Trigonal Mo2Ru4CuAl from first principles

The starting structure is that of NbRu2Al (Fm-3m), with half of the Al replaced by Cu and Nb replaced by Mo in one ordered arrangement.

Our DFT code relaxed the cell in r2SCAN, with our DFT code's soft PAW datasets, plane waves to 500 eV, Gaussian smearing of 0.1 eV. A copy was also relaxed with the hybrid HSE06 (our DFT code), PBEsol (our DFT code) and the machine-learned potential MACE-MPA-0.

Computing times, on virtual CPUs of a shared AMD EPYC server
Method | k-points | One run
r2SCAN (our DFT code) | 10×10×10 | 80 s on 1 CPU
r2SCAN (GPAW) | 10×10×10 | not given
PBEsol (our DFT code) | 10×10×10 | 56 s on 1 CPU
r2SCAN+rVV10 (our DFT code) | 10×10×10 | 45 s on 1 CPU
HSE06 (our DFT code) | 8×8×8 | 1.8 min on 8 CPUs
MACE-MPA-0 | n/a | under 1 s on 1 CPU
One run is the wall time to compute the 8-atom cell from scratch, at fixed geometry with those k-points, plus any analysis of its bands, orbitals and charges, which differs between methods.

HSE06 tends to make a metal's bands too wide and its moments too large, so a GGA is often nearer to measurement. The density of states is a broadened average over interpolated bands, and can be 20% or more from the value at the Fermi level itself.

The crystal is trigonal (R-3m). Its primitive cell in POSCAR format:
Mo2Ru4CuAl
1.0
-4.2785 0 0
2.1393 -3.7053 0
2.1393 1.2351 6.9912
Al Cu Mo Ru
1 1 2 4
Direct
0 0 0
0 0.5 0.5
0.5066 0.7533 0.2599
0.4934 0.2467 0.7401
0.7465 0.3733 0.1198
0.2452 0.1226 0.3678
0.7548 0.8774 0.6322
0.2535 0.6267 0.8802

Formation energy (eV/atom): r2SCAN gives −0.182, HSE06 gives −0.265, PBEsol gives −0.117, MACE-MPA-0 gives −0.099
Volume per atom (Å³): r2SCAN gives 13.85, HSE06 gives 13.66, PBEsol gives 13.67, MACE-MPA-0 gives 14.08
Bulk modulus (GPa): HSE06 gives 284, PBEsol gives 275, MACE-MPA-0 gives 282
Density of states at E_F (states/eV per atom): r2SCAN gives 0.23, HSE06 gives 0.10, PBEsol gives 0.29
Shear modulus (GPa): HSE06 gives 122, PBEsol gives 95, MACE-MPA-0 gives 72
Debye temperature from elasticity (K): HSE06 gives 477, PBEsol gives 422, MACE-MPA-0 gives 371

It has no band gap in r2SCAN, and the states at the Fermi level are mainly Mo d and Ru d. It has none in HSE06 either.

At 0 K, r2SCAN finds no imaginary vibration at the zone centre.